Monoclinic SrIrRhB2 from first principles

SrIrRhB2 was built from SrIr2B2 (Fddd) by making a 2 + 2 superlattice of Ir and Rh (100) planes.

We optimised the atoms and lattice with plane-wave r2SCAN in VASP, keeping the symmetry. For comparison we relaxed it with PBEsol (GPAW) and the machine-learned potential SevenNet-l3i5.

Computing times, on virtual CPUs of a shared Intel Xeon server
Method | k-points | One run
r2SCAN (VASP) | 5×5×5 | not given
r2SCAN (GPAW) | 5×5×5 | 10 min on 8 CPUs
PBEsol (GPAW) | 5×5×5 | 4.6 min on 8 CPUs
OFR2 (VASP) | 5×5×5 | not given
SevenNet-l3i5 | n/a | 1.2 s on 1 CPU
PBEsol+DMFT (w2dynamics) | 6×6×6 | not given
One run is the wall time to compute the 20-atom cell from scratch, at fixed geometry with those k-points, plus any analysis of its bands, orbitals and charges, which differs between methods. DMFT's k-points and times are for primitive cells, which can have fewer atoms, and one run covers its bands and all the iterations of its loop.

The density of states is a broadened average over interpolated bands, and can be 20% or more from the value at the Fermi level itself.

The crystal is monoclinic (P2/c). Its primitive cell in POSCAR format:
SrIrRhB2
1.0
0 0 6.0702
7.1206 0.0323 0
-0.9127 7.0526 0
B Sr Rh Ir
8 4 4 4
Direct
0.2484 0.174 0.6731
0.7522 0.6718 0.1737
0.9978 0.8282 0.8263
0.5016 0.326 0.3269
0.2484 0.826 0.3269
0.7522 0.3282 0.8263
0.9978 0.1718 0.1737
0.5016 0.674 0.6731
0.2539 0.5 0
0.7458 0 0.5
0.0042 0.5 0.5
0.4961 0 0
0.2508 0.1308 0.3704
0.4992 0.3692 0.6296
0.2508 0.8692 0.6296
0.4992 0.6308 0.3704
0.7495 0.6312 0.8676
0.0005 0.8688 0.1324
0.7495 0.3688 0.1324
0.0005 0.1312 0.8676

At 0 K, SevenNet-l3i5 finds no imaginary vibration in a supercell of 40 atoms.

Method | Formation energy (eV/atom) | Volume per atom (Å³) | Bulk modulus (GPa) | Density of states within 0.4 eV of E_F (states/eV per atom)
r2SCAN | −0.693 | 15.25 | n/a | 0.19
PBEsol | −0.574 | 14.99 | n/a | 0.21
SevenNet-l3i5 | −0.599 | 15.56 | 145 | n/a

It has no band gap in r2SCAN. Dynamical mean-field theory (PBEsol+DMFT in w2dynamics; U = 4.5 eV and J = 0.67 eV on Rh d) describes the paramagnet at 600 K. Such results depend on U and J. The paramagnet is a Fermi liquid. It has a mass enhancement of 1.0 and no large unscreened d moment.